Relaxed structures: KLaMoO4

In KLaMoO4, every Mo atom was replaced by Cr or W. Each began in the structure of KLaMoO4, and the atoms and the lattice relaxed within its symmetry.

KLaCrO4 (I4mm), held on the lattice of KLaMoO4, spin-polarized, relaxed in PBE (VASP):
{"group": "I4mm", "cell": {"a": 3.992, "c": 12.604}, "sites": [["Cr", "2a", 0, 0, 0.0089], ["K", "2a", 0, 0, 0.6475], ["La", "2a", 0, 0, 0.3665], ["O", "2a", 0, 0, 0.1518], ["O", "2a", 0, 0, 0.8497], ["O", "4b", 0, 0.5, 0.4878]]}
